Relaxed structures: Sn

The outermost plane of Sn on both faces of a (110) film of Sn was replaced by Si, Ge or In. The film has 5 atoms in its cell. They relaxed, at the in-plane lattice that an earlier step gave it.

A (110) film of Sn, about 10 Å thick, relaxed in PBEsol (VASP):
5
Lattice="4.4114 0.0006 0 -1.1438 2.9631 0 0 0 21.2283" pbc="T T F"
Sn 1.634 1.482 6.577
Sn -0.572 1.482 8.532
Sn 2.206 0 10.614
Sn 0 0 12.697
Sn 1.634 1.482 14.651

A (110) film of Sn, about 10 Å thick, with Si for the outermost Sn, relaxed in PBEsol (VASP):
5
Lattice="4.4114 0.0006 0 -1.1438 2.9631 0 0 0 21.0791" pbc="T T F"
Si 1.634 1.482 6.816
Sn -0.572 1.482 8.363
Sn 2.206 0 10.54
Sn 0 0 12.716
Si 1.634 1.482 14.263

A (110) film of Sn, about 10 Å thick, with Ge for the outermost Sn, relaxed in PBEsol (VASP):
5
Lattice="4.4114 0.0006 0 -1.1438 2.9631 0 0 0 21.0791" pbc="T T F"
Ge 1.634 1.482 6.72
Sn -0.572 1.482 8.38
Sn 2.206 0 10.54
Sn 0 0 12.699
Ge 1.634 1.482 14.359

A (110) film of Sn, about 10 Å thick, with In for the outermost Sn, relaxed in PBEsol (VASP):
5
Lattice="4.4114 0.0006 0 -1.1438 2.9631 0 0 0 21.0791" pbc="T T F"
In 1.634 1.482 6.39
Sn -0.572 1.482 8.467
Sn 2.206 0 10.54
Sn 0 0 12.612
In 1.634 1.482 14.689
